Relaxed structures: Cd6SSe5

One point defect at a time was put into Cd6SSe5: Se vacancy (site 2 of 3); S-on-Se antisite (site 2 of 3); Cd vacancy (site 4 of 4). The perfect cell has 24 atoms. Its lattice was held, and the atoms relaxed.

A neutral Se vacancy (site 2 of 3) in Cd6SSe5 (R3), 24-atom cell, relaxed in r2SCAN:
23
Lattice="3.7316 6.4633 0 3.7316 -6.4633 0 0 -4.3088 -14.0547" pbc="T T T"
Cd 3.563 -6.21 -13.323
S 3.674 2.043 -11.467
Se 3.824 -2.133 -11.44
Cd 4.775 -4.626 -10.87
Cd 5.428 0.125 -10.891
Cd 1.439 -2.667 -10.456
Se 4.984 -4.395 -8.117
Se 5.045 -0.028 -8.126
Se 1.246 -2.183 -7.893
Cd 3.822 -2.198 -7.111
Cd 3.723 2.049 -7.066
Cd 3.704 -6.423 -6.979
S 3.733 -2.141 -4.5
Se 3.686 2.161 -4.367
Se 3.713 -6.424 -4.316
Cd 1.348 -2.145 -3.523
Cd 4.884 -0.082 -3.472
Cd 4.891 -4.166 -3.402
Se 1.294 -2.052 -0.823
Se 4.856 -0.008 -0.785
Se 4.795 -4.037 -0.703
Cd 3.637 2.257 -0.075
Cd 3.684 -6.352 -0.014

A neutral Se vacancy (site 2 of 3) in Cd6SSe5 (R3), 24-atom cell, relaxed in PBEsol:
23
Lattice="3.6984 6.4058 0 3.6984 -6.4058 0 0 -4.2706 -13.9395" pbc="T T T"
Cd 3.528 -6.139 -13.206
S 3.633 2.02 -11.376
Se 3.799 -2.112 -11.348
Cd 4.715 -4.595 -10.793
Cd 5.377 0.134 -10.805
Cd 1.432 -2.657 -10.368
Se 4.944 -4.363 -8.062
Se 5.002 -0.035 -8.066
Se 1.235 -2.168 -7.822
Cd 3.789 -2.189 -7.054
Cd 3.693 2.024 -7.008
Cd 3.671 -6.365 -6.92
S 3.703 -2.124 -4.466
Se 3.682 -6.369 -4.277
Se 3.655 2.14 -4.329
Cd 1.342 -2.128 -3.493
Cd 4.848 -4.128 -3.372
Cd 4.841 -0.085 -3.443
Se 1.286 -2.029 -0.812
Se 4.813 -0.004 -0.776
Se 4.744 -3.983 -0.693
Cd 3.598 2.243 -0.072
Cd 3.655 -6.286 -0.009

A neutral S-on-Se antisite (site 2 of 3) in Cd6SSe5 (R3), 24-atom cell, relaxed in r2SCAN:
24
Lattice="3.7316 6.4633 0 3.7316 -6.4633 0 0 -4.3088 -14.0547" pbc="T T T"
Cd 3.732 2.154 -13.982
Cd 3.732 -6.463 -13.926
S 3.732 -6.463 -11.372
Se 3.732 -2.154 -11.417
S 3.732 2.154 -11.413
Cd 5.015 -4.361 -10.602
Cd 1.179 -2.163 -10.602
Cd 5 0.06 -10.602
Se 4.979 -4.304 -7.931
Se 1.246 -2.16 -7.931
Se 4.969 0.001 -7.931
Cd 3.732 -6.463 -7.038
Cd 3.732 -2.154 -6.994
Cd 3.732 2.154 -7.008
Se 3.732 -6.463 -4.38
S 3.732 -2.154 -4.415
Se 3.732 2.154 -4.35
Cd 4.924 -4.239 -3.527
Cd 1.33 -2.145 -3.527
Cd 4.94 -0.079 -3.527
Se 4.948 -4.295 -0.858
Se 1.27 -2.138 -0.858
Se 4.977 -0.03 -0.858
Cd 3.732 2.154 -0.023

A neutral S-on-Se antisite (site 2 of 3) in Cd6SSe5 (R3), 24-atom cell, relaxed in PBEsol:
24
Lattice="3.6984 6.4058 0 3.6984 -6.4058 0 0 -4.2706 -13.9395" pbc="T T T"
Cd 3.698 2.135 -13.865
Cd 3.698 -6.406 -13.807
S 3.698 -6.406 -11.277
Se 3.698 -2.135 -11.324
S 3.698 2.135 -11.32
Cd 4.972 -4.323 -10.516
Cd 1.167 -2.144 -10.516
Cd 4.956 0.061 -10.516
Se 4.935 -4.265 -7.867
Se 1.235 -2.141 -7.867
Se 4.925 0.001 -7.867
Cd 3.698 -6.406 -6.98
Cd 3.698 -2.135 -6.935
Cd 3.698 2.135 -6.947
S 3.698 -2.135 -4.381
Se 3.698 -6.406 -4.344
Se 3.698 2.135 -4.313
Cd 4.879 -4.199 -3.498
Cd 1.321 -2.126 -3.498
Cd 4.896 -0.081 -3.498
Se 4.904 -4.256 -0.852
Se 1.259 -2.119 -0.852
Se 4.933 -0.031 -0.852
Cd 3.698 2.135 -0.023

A neutral Cd vacancy (site 4 of 4) in Cd6SSe5 (R3), 24-atom cell, spin-polarized, relaxed in r2SCAN:
23
Lattice="3.7316 6.4633 0 3.7316 -6.4633 0 0 -4.3088 -14.0547" pbc="T T T"
Cd 3.732 -6.463 -14.015
Cd 3.732 2.154 -13.967
Se 3.732 -6.463 -11.362
Se 3.732 -2.154 -11.438
S 3.732 2.154 -11.401
Cd 5.05 -4.289 -10.5
Cd 1.223 -2.229 -10.5
Cd 4.921 0.055 -10.5
Se 4.942 -4.221 -7.87
Se 1.337 -2.169 -7.87
Se 4.916 -0.073 -7.87
Cd 3.732 -6.463 -7.08
Cd 3.732 2.154 -7.015
S 3.732 -2.154 -4.476
Se 3.732 -6.463 -4.401
Se 3.732 2.154 -4.346
Cd 4.888 -4.186 -3.594
Cd 1.394 -2.14 -3.594
Cd 4.913 -0.137 -3.594
Se 4.953 -4.315 -0.895
Se 1.25 -2.132 -0.895
Se 4.992 -0.017 -0.895
Cd 3.732 2.154 -0.04

A neutral Cd vacancy (site 4 of 4) in Cd6SSe5 (R3), 24-atom cell, spin-polarized, relaxed in PBEsol:
23
Lattice="3.6984 6.4058 0 3.6984 -6.4058 0 0 -4.2706 -13.9395" pbc="T T T"
Cd 3.698 -6.406 -13.892
Cd 3.698 2.135 -13.831
Se 3.698 -6.406 -11.261
Se 3.698 -2.135 -11.33
S 3.698 2.135 -11.292
Cd 5.007 -4.255 -10.372
Cd 1.208 -2.209 -10.372
Cd 4.88 0.058 -10.372
Se 4.859 -4.121 -7.77
Se 1.398 -2.148 -7.77
Se 4.838 -0.137 -7.77
Cd 3.698 -6.406 -7.108
Cd 3.698 2.135 -7.046
Se 3.698 -6.406 -4.406
S 3.698 -2.135 -4.43
Se 3.698 2.135 -4.355
Cd 4.854 -4.163 -3.579
Cd 1.365 -2.122 -3.579
Cd 4.877 -0.121 -3.579
Se 4.91 -4.279 -0.895
Se 1.236 -2.112 -0.895
Se 4.949 -0.014 -0.895
Cd 3.698 2.135 -0.021
